Relaxed structures: GaAs

Biaxial strain was applied to GaAs in the (001) plane. Positive strain is tensile. The atoms and the rest of the lattice relaxed, so that the only stress is the imposed one.

GaAs (F-43m), -1.2% biaxial strain in the (001) plane, relaxed in PBEsol (Quantum ESPRESSO):
{"group": "I-4m2", "cell": {"a": 3.955, "c": 5.721}, "sites": [["As", "2d", 0, 0.5, 0.75], ["Ga", "2a", 0, 0, 0]]}

GaAs (F-43m), -1.2% biaxial strain in the (001) plane, relaxed in PBE (GPAW):
{"group": "I-4m2", "cell": {"a": 4.03, "c": 5.828}, "sites": [["As", "2d", 0, 0.5, 0.75], ["Ga", "2a", 0, 0, 0]]}

GaAs (F-43m), -1.2% biaxial strain in the (001) plane, relaxed in r2SCAN (GPAW):
{"group": "I-4m2", "cell": {"a": 3.968, "c": 5.738}, "sites": [["As", "2d", 0, 0.5, 0.75], ["Ga", "2a", 0, 0, 0]]}

GaAs (F-43m), +1.2% biaxial strain in the (001) plane, relaxed in PBEsol (Quantum ESPRESSO):
{"group": "I-4m2", "cell": {"a": 4.051, "c": 5.599}, "sites": [["As", "2d", 0, 0.5, 0.75], ["Ga", "2a", 0, 0, 0]]}

GaAs (F-43m), +1.2% biaxial strain in the (001) plane, relaxed in PBE (GPAW):
{"group": "I-4m2", "cell": {"a": 4.128, "c": 5.708}, "sites": [["As", "2d", 0, 0.5, 0.75], ["Ga", "2a", 0, 0, 0]]}

GaAs (F-43m), +1.2% biaxial strain in the (001) plane, relaxed in r2SCAN (GPAW):
{"group": "I-4m2", "cell": {"a": 4.064, "c": 5.619}, "sites": [["As", "2d", 0, 0.5, 0.75], ["Ga", "2a", 0, 0, 0]]}

GaAs (F-43m), +2.4% biaxial strain in the (001) plane, relaxed in PBEsol (Quantum ESPRESSO):
{"group": "I-4m2", "cell": {"a": 4.099, "c": 5.537}, "sites": [["As", "2c", 0, 0.5, 0.25], ["Ga", "2a", 0, 0, 0]]}

GaAs (F-43m), +2.4% biaxial strain in the (001) plane, relaxed in PBE (GPAW):
{"group": "I-4m2", "cell": {"a": 4.177, "c": 5.647}, "sites": [["As", "2d", 0, 0.5, 0.75], ["Ga", "2a", 0, 0, 0]]}

GaAs (F-43m), +2.4% biaxial strain in the (001) plane, relaxed in r2SCAN (GPAW):
{"group": "I-4m2", "cell": {"a": 4.112, "c": 5.557}, "sites": [["As", "2d", 0, 0.5, 0.75], ["Ga", "2a", 0, 0, 0]]}

GaAs (F-43m), +2.4% biaxial strain in the (001) plane, other dimensions held, relaxed in PBEsol (Quantum ESPRESSO):
{"group": "I-4m2", "cell": {"a": 4.099, "c": 5.661}, "sites": [["As", "2c", 0, 0.5, 0.25], ["Ga", "2a", 0, 0, 0]]}

GaAs (F-43m), +2.4% biaxial strain in the (001) plane, other dimensions held, relaxed in PBE (GPAW):
{"group": "I-4m2", "cell": {"a": 4.177, "c": 5.768}, "sites": [["As", "2d", 0, 0.5, 0.75], ["Ga", "2a", 0, 0, 0]]}

GaAs (F-43m), +2.4% biaxial strain in the (001) plane, other dimensions held, relaxed in r2SCAN (GPAW):
{"group": "I-4m2", "cell": {"a": 4.112, "c": 5.679}, "sites": [["As", "2d", 0, 0.5, 0.75], ["Ga", "2a", 0, 0, 0]]}
